Crystal record: Mo5Ge3Si7 (Fmm2)

This crystal was modelled from W5Ge3Si7 (Fmm2; itself made from WSi2 by substitution) by replacing W by Mo.

How was it computed?
We optimised the atoms and lattice with plane-wave PBE in VASP, keeping the symmetry. For comparison we relaxed it with the machine-learned potential PET-MAD-S 1.6.

Computing times, on virtual CPUs of a shared server
Method | k-points | One run
PBE (VASP) | 8×8×8 | 2.6 min on 8 CPUs
PET-MAD-S 1.6 | n/a | under 1 s on 1 CPU
One run is the wall time to compute the 15-atom cell from scratch, at fixed geometry with those k-points, plus any analysis of its bands, orbitals and charges, which differs between methods.

The density of states is a broadened average over interpolated bands, and can be 20% or more from the value at the Fermi level itself.

Where are the atoms?
The crystal is orthorhombic, Fmm2 (No. 42), with a = 4.604 Å, b = 23.018 Å, c = 7.995 Å. Its sites are Si 8c (0, 0.1019, 0.237), 4a (0, 0, 0.740), 8c (0, 0.2003, 0.063), 8c (0, 0.2985, 0.236); Ge 8c (0, 0.3997, 0.066), 4a (0, 0, 0.066); Mo 8c (0, 0.3986, 0.399), 4a (0, 0, 0.397), 8c (0, 0.2010, 0.398).

What does the calculation predict?
Method | Formation energy (eV/atom) | Volume per atom (Å³) | Bulk modulus (GPa) | Density of states within 0.4 eV of E_F (states/eV per atom)
PBE | −0.363 | 14.12 | n/a | 0.16
PET-MAD-S 1.6 | −0.333 | 13.79 | 183 | n/a

It has no band gap in PBE, and the states at the Fermi level are mainly Mo d.

What is known of its stability?
At 0 K, PET-MAD-S 1.6 finds no imaginary vibration in a supercell of 60 atoms.